Relaxed structures: Co3Ga2Al2

In Co3Ga2Al2, every Al atom was replaced by Zn, Ge, In or Sn. Each began in the structure of Co3Ga2Al2, and the atoms and the lattice relaxed within its symmetry.

Co3Ga2Al2 (R-3m), relaxed in r2SCAN (VASP):
{"group": "R-3m", "cell": {"a": 3.995, "c": 19.253}, "sites": [["Al", "6c", 0, 0, 0.3786], ["Co", "3a", 0, 0, 0], ["Co", "6c", 0, 0, 0.2536], ["Ga", "6c", 0, 0, 0.1279]]}

Co3Ga2Zn2 (R-3m), relaxed in PBEsol (VASP):
{"group": "R-3m", "cell": {"a": 4.012, "c": 18.996}, "sites": [["Co", "3a", 0, 0, 0], ["Co", "6c", 0, 0, 0.2526], ["Ga", "6c", 0, 0, 0.1271], ["Zn", "6c", 0, 0, 0.3806]]}

Co3Ga2Ge2 (R-3m), relaxed in PBEsol (VASP):
{"group": "R-3m", "cell": {"a": 3.976, "c": 19.453}, "sites": [["Co", "3a", 0, 0, 0], ["Co", "6c", 0, 0, 0.2582], ["Ga", "6c", 0, 0, 0.1323], ["Ge", "6c", 0, 0, 0.3833]]}

Co3Ga2In2 (R-3m), relaxed in PBEsol (VASP):
{"group": "R-3m", "cell": {"a": 4.249, "c": 19.583}, "sites": [["Co", "3a", 0, 0, 0], ["Co", "6c", 0, 0, 0.2492], ["Ga", "6c", 0, 0, 0.1288], ["In", "6c", 0, 0, 0.3843]]}

Co3Ga2Sn2 (R-3m), relaxed in PBEsol (VASP):
{"group": "R-3m", "cell": {"a": 4.235, "c": 19.711}, "sites": [["Co", "3a", 0, 0, 0], ["Co", "6c", 0, 0, 0.2531], ["Ga", "6c", 0, 0, 0.1324], ["Sn", "6c", 0, 0, 0.3863]]}

Co3Ga2Zn2 (R-3m), held on the lattice of Co3Ga2Al2, relaxed in r2SCAN (VASP):
{"group": "R-3m", "cell": {"a": 3.995, "c": 19.253}, "sites": [["Co", "3a", 0, 0, 0], ["Co", "6c", 0, 0, 0.2517], ["Ga", "6c", 0, 0, 0.1269], ["Zn", "6c", 0, 0, 0.3792]]}

Co3Ga2Zn2 (R-3m), held on the lattice of Co3Ga2Al2, relaxed in PBEsol (VASP):
{"group": "R-3m", "cell": {"a": 3.994, "c": 19.207}, "sites": [["Co", "3a", 0, 0, 0], ["Co", "6c", 0, 0, 0.2521], ["Ga", "6c", 0, 0, 0.1271], ["Zn", "6c", 0, 0, 0.3797]]}
